NaMgNdHg (F-43m)

The starting structure is that of NaLaHg2 (Fm-3m), with half of the Hg replaced by Mg and La replaced by Nd in one ordered arrangement.

How was it computed?
Structure relaxed by PBEsol in the program VASP. Relaxed separately: the machine-learned potential SevenNet-l3i5 and r2SCAN (VASP).

Computing times, on virtual CPUs of a shared server
Method | k-points | One run
PBEsol (VASP) | 9×9×9 | 2 min on 2 CPUs
r2SCAN (VASP) | 9×9×9 | 3.5 min on 8 CPUs
SevenNet-l3i5 | n/a | under 1 s on 1 CPU
One run is the wall time to compute the 4-atom cell from scratch, at fixed geometry with those k-points, plus any analysis of its bands, orbitals and charges, which differs between methods.

PBEsol: Without U the 4f levels lie too near the Fermi level. r2SCAN: Without U the 4f levels lie too near the Fermi level. Bulk NaMgNdHg was computed with parallel spins. At its relaxed geometry under PBEsol, the lower of two antiparallel starts ends about 40 meV per magnetic atom lower, so the moment, gap and stability given are not the ground state's. The k-mesh alone can make changes of about 3% in the density of states, so its trend here is hardly resolved.

Where are the atoms?
The crystal is cubic (F-43m). Its primitive cell in JSON:
{"lattice_angstrom": [[3.7371, -2.6426, -2.6426], [0.0, 0.0, -5.2851], [3.7371, 2.6426, -2.6426]], "species": ["Na", "Mg", "Nd", "Hg"], "fractional": [[0.0, 0.0, 0.0], [0.75, 0.75, 0.75], [0.5, 0.5, 0.5], [0.25, 0.25, 0.25]]}

What is known of its stability?
At 0 K, PBEsol finds no imaginary vibration at the zone centre, though SevenNet-l3i5 finds it unstable, with imaginary vibration in a supercell of 32 atoms (down to 39i cm⁻¹).

What does the calculation predict?
Formation energy (eV/atom): PBEsol gives −0.127, SevenNet-l3i5 gives −0.137, r2SCAN gives −0.136
Spin moment per atom (μB): PBEsol gives 1.03, r2SCAN gives 1.13
Volume per atom (Å³): PBEsol gives 26.10, SevenNet-l3i5 gives 27.14, r2SCAN gives 27.69
Bulk modulus (GPa): PBEsol gives 31, SevenNet-l3i5 gives 37

It has no band gap in PBEsol, and the states at the Fermi level are mainly Nd f.